Relaxed structures: CaTlI3

In a sheet of CaTlI3, one Tl atom in 6 was replaced by Cd, Hg or Pb. All runs used one cell of 30 atoms, in which the atoms and the in-plane lattice relaxed.

A sheet of CaTlI3, relaxed in HSE06:
30
Lattice="12.911 0 0 0 13.7804 0 0 0 17.3948" pbc="T T F"
I 6.321 3.445 6.49
I 6.321 8.039 6.49
I 6.321 12.632 6.49
Tl 9.142 1.148 6.641
Tl 9.142 5.742 6.641
Tl 9.142 10.335 6.641
I 2.435 1.148 7.081
I 2.435 5.742 7.081
I 2.435 10.335 7.081
I 11.477 3.445 7.595
I 11.477 8.039 7.595
I 11.477 12.632 7.595
Ca 5.29 1.148 8.409
Ca 5.29 5.742 8.409
Ca 5.29 10.335 8.409
Ca 1.394 3.445 8.986
Ca 1.394 8.039 8.986
Ca 1.394 12.632 8.986
I 8.118 1.148 9.8
I 8.118 5.742 9.8
I 8.118 10.335 9.8
I 4.249 3.445 10.314
I 4.249 8.039 10.314
I 4.249 12.632 10.314
Tl 10.453 3.445 10.754
Tl 10.453 8.039 10.754
Tl 10.453 12.632 10.754
I 0.363 1.148 10.905
I 0.363 5.742 10.905
I 0.363 10.335 10.905

A sheet of CaTlI3, relaxed in PBEsol:
30
Lattice="12.6356 0 0 0 13.422 0 0 0 17.3948" pbc="T T F"
I 6.189 3.356 6.506
I 6.189 7.83 6.506
I 6.189 12.304 6.506
Tl 8.908 1.118 6.689
Tl 8.908 5.593 6.689
Tl 8.908 10.067 6.689
I 2.385 1.118 7.059
I 2.385 5.593 7.059
I 2.385 10.067 7.059
I 11.222 3.356 7.597
I 11.222 7.83 7.597
I 11.222 12.304 7.597
Ca 5.174 1.118 8.427
Ca 5.174 5.593 8.427
Ca 5.174 10.067 8.427
Ca 1.367 3.356 8.968
Ca 1.367 7.83 8.968
Ca 1.367 12.304 8.968
I 7.955 1.118 9.797
I 7.955 5.593 9.797
I 7.955 10.067 9.797
I 4.156 3.356 10.336
I 4.156 7.83 10.336
I 4.156 12.304 10.336
Tl 10.27 3.356 10.706
Tl 10.27 7.83 10.706
Tl 10.27 12.304 10.706
I 0.352 1.118 10.888
I 0.352 5.593 10.888
I 0.352 10.067 10.888

A sheet of CaTlI3, relaxed in r2SCAN:
30
Lattice="12.864 0 0 0 13.6756 0 0 0 17.3948" pbc="T T F"
I 6.29 3.419 6.473
I 6.29 7.977 6.473
I 6.29 12.536 6.473
Tl 9.096 1.14 6.627
Tl 9.096 5.698 6.627
Tl 9.096 10.257 6.627
I 2.422 1.14 7.066
I 2.422 5.698 7.066
I 2.422 10.257 7.066
I 11.426 3.419 7.616
I 11.426 7.977 7.616
I 11.426 12.536 7.616
Ca 5.27 1.14 8.408
Ca 5.27 5.698 8.408
Ca 5.27 10.257 8.408
Ca 1.39 3.419 8.987
Ca 1.39 7.977 8.987
Ca 1.39 12.536 8.987
I 8.098 1.14 9.779
I 8.098 5.698 9.779
I 8.098 10.257 9.779
I 4.237 3.419 10.329
I 4.237 7.977 10.329
I 4.237 12.536 10.329
Tl 10.428 3.419 10.768
Tl 10.428 7.977 10.768
Tl 10.428 12.536 10.768
I 0.37 1.14 10.922
I 0.37 5.698 10.922
I 0.37 10.257 10.922

Cd substituting for Tl in a sheet of CaTlI3, 1 in 6, spin-polarized, relaxed in HSE06:
30
Lattice="12.8684 0 0 0 13.7484 0 0 0 17.3948" pbc="T T F"
I 6.31 3.437 6.483
I 6.298 8.015 6.511
I 6.298 12.607 6.511
Tl 9.098 1.091 6.575
Tl 9.098 5.783 6.575
Tl 9.141 10.311 6.689
I 2.416 1.157 7.106
I 2.416 5.717 7.106
I 2.439 10.311 7.128
I 11.45 3.437 7.473
I 11.438 8.012 7.633
I 11.438 12.611 7.633
Ca 5.265 1.161 8.417
Ca 5.265 5.713 8.417
Ca 5.291 10.311 8.456
Ca 1.352 3.437 9.039
Ca 1.398 8.009 9.031
Ca 1.398 12.614 9.031
I 8.143 1.194 9.775
I 8.143 5.68 9.775
I 8.111 10.311 9.831
I 4.235 3.437 10.335
Cd 10.238 3.437 10.263
I 4.263 8 10.346
I 4.263 12.623 10.346
Tl 10.457 7.983 10.832
Tl 10.457 12.639 10.832
I 0.326 1.144 10.914
I 0.326 5.73 10.914
I 0.368 10.311 10.946

Cd substituting for Tl in a sheet of CaTlI3, 1 in 6, spin-polarized, relaxed in PBEsol:
30
Lattice="12.5616 0 0 0 13.3974 0 0 0 17.3948" pbc="T T F"
I 6.155 3.349 6.516
Tl 8.846 1.078 6.628
Tl 8.846 5.621 6.628
I 6.138 7.82 6.551
I 6.138 12.276 6.551
Tl 8.856 10.048 6.738
I 2.385 1.096 7.086
I 2.385 5.603 7.086
I 2.355 10.048 7.126
I 11.242 3.349 7.288
I 11.14 7.812 7.657
I 11.14 12.284 7.657
Ca 5.162 1.129 8.47
Ca 5.162 5.57 8.47
Ca 5.133 10.048 8.493
Ca 1.326 3.349 8.949
Ca 1.351 7.801 9.033
Ca 1.351 12.295 9.033
I 8 1.201 9.776
I 8 5.497 9.776
I 7.904 10.048 9.846
Cd 10.237 3.349 10.138
I 4.105 3.349 10.363
I 4.146 7.791 10.396
I 4.146 12.305 10.396
Tl 10.202 7.796 10.79
Tl 10.202 12.3 10.79
I 0.257 1.167 10.872
I 0.257 5.532 10.872
I 0.35 10.048 10.952

Cd substituting for Tl in a sheet of CaTlI3, 1 in 6, spin-polarized, relaxed in r2SCAN:
30
Lattice="12.8173 0 0 0 13.6456 0 0 0 17.3948" pbc="T T F"
I 6.28 3.411 6.468
I 6.263 7.958 6.494
I 6.263 12.51 6.494
Tl 9.052 1.083 6.565
Tl 9.052 5.74 6.565
Tl 9.086 10.234 6.667
I 2.407 1.144 7.09
I 2.407 5.679 7.09
I 2.419 10.234 7.114
I 11.401 3.411 7.488
I 11.382 7.956 7.654
I 11.382 12.513 7.654
Ca 5.25 1.151 8.419
Ca 5.25 5.672 8.419
Ca 5.263 10.234 8.454
Ca 1.355 3.411 9.03
Ca 1.39 7.948 9.035
Ca 1.39 12.52 9.035
I 8.125 1.184 9.755
I 8.125 5.639 9.755
I 8.084 10.234 9.807
Cd 10.238 3.411 10.283
I 4.223 3.411 10.35
I 4.248 7.94 10.363
I 4.248 12.529 10.363
Tl 10.419 7.93 10.845
Tl 10.419 12.538 10.845
I 0.321 1.146 10.925
I 0.321 5.676 10.925
I 0.375 10.234 10.967

Hg substituting for Tl in a sheet of CaTlI3, 1 in 6, spin-polarized, relaxed in HSE06:
30
Lattice="12.8838 0 0 0 13.7549 0 0 0 17.3948" pbc="T T F"
I 6.313 3.445 6.527
I 6.287 8.028 6.548
I 6.287 12.618 6.547
Tl 9.082 1.084 6.616
Tl 9.085 5.806 6.616
Tl 9.131 10.323 6.725
I 2.417 1.151 7.116
I 2.418 5.74 7.117
I 2.432 10.323 7.154
I 11.538 3.445 7.275
I 11.437 8.027 7.655
I 11.436 12.619 7.656
Ca 5.252 1.168 8.452
Ca 5.254 5.724 8.453
Ca 5.28 10.323 8.497
Ca 1.324 3.446 9.019
Ca 1.384 8.018 9.049
Ca 1.384 12.628 9.049
I 8.121 1.165 9.828
I 8.124 5.722 9.827
I 8.101 10.323 9.869
Hg 10.256 3.441 10.05
I 4.198 3.445 10.353
I 4.244 8.008 10.381
I 4.243 12.638 10.38
I 0.292 1.169 10.908
I 0.292 5.722 10.907
Tl 10.464 7.996 10.86
Tl 10.464 12.647 10.861
I 0.363 10.323 10.969

Hg substituting for Tl in a sheet of CaTlI3, 1 in 6, spin-polarized, relaxed in PBEsol:
30
Lattice="12.5456 -0.0001 0 -0.0001 13.3933 0 0 0 17.3948" pbc="T T F"
I 6.129 3.355 6.55
I 6.119 7.82 6.585
I 6.119 12.282 6.585
Tl 8.823 1.096 6.671
Tl 8.823 5.612 6.671
Tl 8.826 10.051 6.761
I 11.312 3.354 7.045
I 2.375 1.085 7.102
I 2.375 5.624 7.102
I 2.332 10.051 7.151
I 11.106 7.814 7.688
I 11.106 12.288 7.688
Ca 5.138 1.138 8.505
Ca 5.138 5.572 8.505
Ca 5.107 10.051 8.521
Ca 1.267 3.355 8.921
Ca 1.331 7.805 9.057
Ca 1.331 12.297 9.057
I 7.971 1.204 9.829
I 7.97 5.505 9.828
Hg 10.283 3.355 9.936
I 7.875 10.051 9.875
I 4.04 3.355 10.375
I 4.121 7.794 10.429
I 4.121 12.308 10.429
Tl 10.168 7.801 10.823
Tl 10.168 12.301 10.823
I 0.221 1.19 10.881
I 0.222 5.519 10.881
I 0.34 10.051 10.982

Hg substituting for Tl in a sheet of CaTlI3, 1 in 6, spin-polarized, relaxed in r2SCAN:
30
Lattice="12.8234 -0.0004 0 -0.0004 13.6458 0 0 0 17.3948" pbc="T T F"
I 6.267 3.418 6.514
I 6.247 7.968 6.538
I 6.247 12.514 6.538
Tl 9.032 1.092 6.618
Tl 9.033 5.742 6.617
Tl 9.062 10.24 6.7
I 2.414 1.127 7.102
I 2.414 5.708 7.102
I 2.401 10.241 7.142
I 11.512 3.417 7.22
I 11.365 7.963 7.682
I 11.365 12.517 7.682
Ca 5.24 1.156 8.465
Ca 5.239 5.68 8.465
Ca 5.239 10.241 8.496
Ca 1.325 3.418 8.989
Ca 1.366 7.954 9.055
Ca 1.366 12.527 9.055
I 8.106 1.181 9.815
I 8.105 5.655 9.815
I 8.061 10.24 9.848
Hg 10.355 3.419 10.064
I 4.172 3.418 10.37
I 4.217 7.945 10.403
I 4.217 12.537 10.403
I 0.272 1.183 10.915
I 0.272 5.652 10.915
Tl 10.396 7.939 10.873
Tl 10.395 12.542 10.873
I 0.361 10.24 10.991

Pb substituting for Tl in a sheet of CaTlI3, 1 in 6, spin-polarized, relaxed in HSE06:
30
Lattice="12.7369 0 0 0 13.7857 0 0 0 17.3948" pbc="T T F"
I 6.251 3.446 6.518
Tl 9.13 1.196 6.56
Tl 9.13 5.696 6.56
I 6.242 8.046 6.579
I 6.242 12.633 6.579
I 11.58 3.446 6.682
Tl 8.993 10.339 6.687
I 2.411 1.069 7.076
I 2.411 5.824 7.076
I 2.368 10.339 7.155
I 11.284 8.05 7.709
I 11.284 12.629 7.709
Ca 5.228 1.173 8.45
Ca 5.228 5.72 8.45
Ca 5.199 10.339 8.487
Ca 1.182 3.446 8.76
Ca 1.361 8.034 9.052
Ca 1.361 12.644 9.052
I 8.135 1.258 9.828
I 8.135 5.635 9.828
I 7.994 10.339 9.89
I 4.043 3.446 10.267
I 4.203 8.004 10.393
I 4.203 12.675 10.393
Pb 10.336 3.446 10.646
I 0.223 1.252 10.872
I 0.223 5.64 10.872
Tl 10.287 8.054 10.894
Tl 10.287 12.625 10.894
I 0.38 10.339 11.002

Pb substituting for Tl in a sheet of CaTlI3, 1 in 6, spin-polarized, relaxed in PBEsol:
30
Lattice="12.4 0 0 0 13.4314 0 0 0 17.3948" pbc="T T F"
Tl 8.806 1.131 6.501
I 6.069 3.358 6.488
Tl 8.806 5.584 6.501
I 6.049 7.848 6.573
I 6.049 12.299 6.573
Tl 8.734 10.074 6.737
I 11.161 3.358 6.793
I 2.315 1.064 7.085
I 2.315 5.652 7.085
I 2.282 10.074 7.144
I 10.968 7.817 7.736
I 10.968 12.331 7.736
Ca 5.091 1.151 8.453
Ca 5.091 5.565 8.453
Ca 5.052 10.074 8.5
Ca 1.093 3.358 8.813
Ca 1.332 7.827 9.058
Ca 1.332 12.32 9.058
I 7.991 1.248 9.706
I 7.991 5.468 9.706
I 7.801 10.074 9.875
I 3.936 3.358 10.289
I 4.117 7.79 10.415
I 4.117 12.357 10.415
Pb 10.218 3.358 10.575
Tl 10.045 7.836 10.864
Tl 10.045 12.311 10.864
I 0.28 1.186 10.96
I 0.28 5.53 10.96
I 0.361 10.074 11.004

Pb substituting for Tl in a sheet of CaTlI3, 1 in 6, spin-polarized, relaxed in r2SCAN:
30
Lattice="12.6923 0 0 0 13.6845 0 0 0 17.3948" pbc="T T F"
Tl 9.071 1.173 6.529
I 6.223 3.421 6.494
Tl 9.071 5.669 6.529
I 6.206 7.989 6.556
I 6.206 12.538 6.556
Tl 8.956 10.263 6.667
I 11.499 3.421 6.759
I 2.395 1.074 7.069
I 2.395 5.768 7.069
I 2.353 10.263 7.138
I 11.237 7.987 7.723
I 11.237 12.54 7.723
Ca 5.211 1.165 8.445
Ca 5.211 5.678 8.445
Ca 5.179 10.263 8.481
Ca 1.176 3.421 8.794
Ca 1.359 7.975 9.052
Ca 1.359 12.552 9.052
I 8.119 1.238 9.788
I 8.119 5.604 9.788
I 7.978 10.263 9.859
I 4.046 3.421 10.288
I 4.195 7.945 10.404
I 4.195 12.581 10.404
Pb 10.315 3.421 10.667
I 0.246 1.226 10.91
I 0.246 5.616 10.91
Tl 10.265 8.001 10.904
Tl 10.265 12.526 10.904
I 0.386 10.263 11.015
